Tetragonal CaCu2Ag2 from first principles

CaCu2Ag2 was derived from CaAu2Ag2 (I4/mmm) by replacing Au by Cu.

How was it computed?
r2SCAN: meta-GGA DFT (our DFT code), gave the structure
PBEsol: plane-wave DFT (our DFT code), relaxed for itself

Computing times, on virtual CPUs of a shared AMD EPYC server
Method | k-points | One run
r2SCAN (our DFT code) | 10×10×10 | 52 s on 1 CPU
PBEsol (our DFT code) | 10×10×10 | 35 s on 1 CPU
MS-B86bl (VASP) | 10×10×10 | not given
MS2 (VASP) | 10×10×10 | not given
HSE06 (our DFT code) | 8×8×8 | 41 s on 6 CPUs
HSEsol+SOC (our DFT code) | 8×8×8 | 1.8 min on 16 CPUs
One run is the wall time to compute the 5-atom cell from scratch, at fixed geometry with those k-points, plus any analysis of its bands, orbitals and charges, which differs between methods.

The plasma energy is the unscreened one, from the bands' slopes on the Fermi surface, which was sampled on a fine grid of its own, and not on the k-mesh. It is not the plasmon's energy, which is shifted by transitions between bands. Among metals that have been measured, Drude fits to optical data mostly come within 10% of such values for simple and noble metals. They are up to about 40% lower for transition metals and their compounds, and lower still for strongly correlated ones. The mean over directions is a root mean square. The resistivity is only the part that phonons cause in a perfect, ordered crystal, by the Boltzmann equation with harmonic phonons and no thermal expansion. In tests, half of 74 compounds measured 1.1 to 2 times r2SCAN's value, or 1.2 to 2.1 times PBEsol's, in part from their defects. A quarter measured more, carbides often several times as much, and a few about a third less than was computed. The mean over directions is the inverse of the mean conductivity, and is near a polycrystal's value.

Where are the atoms?
data_CaCu2Ag2
_symmetry_space_group_name_H-M 'I4/mmm'
_symmetry_Int_Tables_number 139
_cell_length_a 4.094
_cell_length_b 4.094
_cell_length_c 11.14
_cell_angle_alpha 90
_cell_angle_beta 90
_cell_angle_gamma 90
loop_
_atom_site_label
_atom_site_fract_x
_atom_site_fract_y
_atom_site_fract_z
Ca1 0 0 0
Ag1 0 0.5 0.25
Cu1 0 0 0.3961

What does the calculation predict?
Property | r2SCAN | PBEsol
Formation energy (eV/atom) | −0.052 | −0.043
Volume per atom (Å³) | 18.67 | 18.15
Resistivity from phonons at 300 K (mean over directions), in μΩ cm | 7.17 | 6.97
Drude plasma energy (mean over directions), in eV | 5.64 | 5.60

It has no band gap in r2SCAN. It has none in HSE06 or HSEsol+SOC either.

What is known of its stability?
At 0 K, r2SCAN finds no imaginary vibration in a supercell of 320 atoms.